Crystal record: Cd4SSe2Te (Pm)

The starting structure is that of CdSe (P6_3mc), with 1/4 of the Se replaced by Te and 1/4 of the Se replaced by S in one ordered arrangement.

Method
VASP relaxed the cell in PBE, with PBE PAW potentials (S, Se, Cd, Te), a 450 eV cutoff, Gaussian smearing of 0.02 eV. That geometry also served for the hybrid HSE06@PBE (GPAW) and PBEsol (Quantum ESPRESSO). A copy was also relaxed with the machine-learned potential PET-MAD-S 1.6.

Computing times, on virtual CPUs of a shared server
Method | k-points | One run
PBE (VASP) | 3×5×3 | not given
PBEsol (Quantum ESPRESSO) | 3×5×3 | 3.8 min on 1 CPU
HSE06@PBE (GPAW) | 2×3×2 | not given
PET-MAD-S 1.6 | n/a | under 1 s on 1 CPU
One run is the wall time to compute the 8-atom cell from scratch, at fixed geometry with those k-points, plus any analysis of its bands, orbitals and charges, which differs between methods.

Spin-orbit coupling is left out of the properties listed below, though the crystal holds Te. The formation energy's elemental references include the S8 molecule.

Structure
The crystal is monoclinic (Pm). Its primitive cell in POSCAR format:
Cd4SSe2Te
1.0
0 7.203 0
4.4141 0 0
0 -0.0024 -7.6388
S Se Cd Te
1 2 4 1
Direct
0.6192 0 0.326
0.1236 0.5 0.1742
0.6247 0.5 0.8386
0.5 0.5 0.1748
0.9961 0.5 0.8484
0.5252 0 0.6559
0.9777 0 0.3208
0.1302 0 0.6612

Stability
At 0 K, PBE finds no imaginary vibration at the zone centre.

Properties
Property | Method and value
Band gap (eV) | PBE gives 0.24, HSE06@PBE gives 0.95, PBEsol gives 0.12
Formation energy (eV/atom) | PBE gives −0.560, PET-MAD-S 1.6 gives −0.712
Volume per atom (Å³) | PBE gives 30.36, PET-MAD-S 1.6 gives 29.42
Bulk modulus (GPa) | PET-MAD-S 1.6 gives 47
Highest TO phonon at Γ (cm⁻¹) | PBE gives 241, PET-MAD-S 1.6 gives 250

The PBE gap is so narrow that the bands may be crossed or inverted. The force field Stillinger-Weber disagrees on the highest TO phonon at Γ, giving 343 cm⁻¹.